Relaxed structures: CdTe

In strained CdTe, one Cd atom in 12 (site 2 of 2) was replaced by Al or Bi. All runs used one cell of 24 atoms, in which the atoms and the lattice normal to the strained plane relaxed.

CdTe (C2), under -1.5% of biaxial strain in the (10-10) plane, relaxed in PBE (Quantum ESPRESSO) (doubtful):
{"group": "C2", "cell": {"a": 8.182, "b": 4.535, "c": 10.28, "beta": 90.0}, "sites": [["Cd", "2a", 0, 0.5025, 0], ["Cd", "4c", 0.2488, 0.2488, 0.3357], ["Te", "2b", 0, 0.5012, 0.5], ["Te", "4c", 0.2495, 0.2494, 0.835]]}

Al substituting for Cd (site 2 of 2) in CdTe (C2), under -1.5% of biaxial strain in the (10-10) plane, 1 in 12, relaxed in PBE (Quantum ESPRESSO) (doubtful):
24
Lattice="9.0702 0 0 4.5351 0 8.1361 -4.5351 -10.2797 -0.0001" pbc="T T T"
Al -2.271 -6.853 0
Cd 2.258 -6.853 0
Te 2.263 -1.711 0.001
Te 5.666 -8.503 1.921
Te -1.128 -5.202 1.917
Te 3.397 -5.173 2.05
Cd 1.147 -3.401 2.048
Cd 5.656 -3.418 2.017
Cd 3.42 -0.009 2.006
Cd 7.932 -0.027 2.032
Te 1.143 -8.534 2.056
Cd 4.528 -6.902 4.068
Cd -0.007 -6.804 4.068
Te 4.532 -1.713 4.068
Te 9.066 -1.713 4.068
Te 7.932 -8.533 6.086
Te 5.678 -5.172 6.08
Cd 3.42 -3.418 6.13
Cd 7.932 -3.4 6.104
Cd 5.656 -0.009 6.119
Cd 10.217 -0.026 6.088
Te 3.407 -8.504 6.219
Te 10.201 -5.203 6.215
Te 11.333 -1.715 8.135

Bi substituting for Cd (site 2 of 2) in CdTe (C2), under -1.5% of biaxial strain in the (10-10) plane, 1 in 12, relaxed in PBE (Quantum ESPRESSO) (doubtful):
24
Lattice="9.0702 0 0 4.5351 -0.1302 8.1632 -4.5351 -10.2785 0.1654" pbc="T T T"
Cd 1.794 -6.852 0.11
Bi 5.956 -6.852 0.11
Te 2.144 -1.763 0.053
Cd 3.621 -0.121 1.807
Te -1.08 -5.274 1.944
Te 3.584 -5.247 1.926
Cd 8.092 -0.063 1.878
Te 1.221 -8.58 2.282
Cd 5.901 -3.384 2.276
Cd 1.289 -3.511 2.356
Te 5.815 -8.74 2.577
Te 4.451 -1.778 4.109
Te 8.887 -1.778 4.109
Cd -0.315 -6.942 4.181
Cd 4.221 -6.893 4.203
Te 1.28 -5.094 5.806
Cd 5.901 -0.173 5.942
Cd 5.824 -10.324 6.028
Te 5.757 -5.255 6.101
Cd 8.092 -3.493 6.34
Te 3.455 -8.561 6.439
Cd 3.621 -3.435 6.412
Te 8.119 -8.588 6.458
Te 11.214 -1.794 8.165
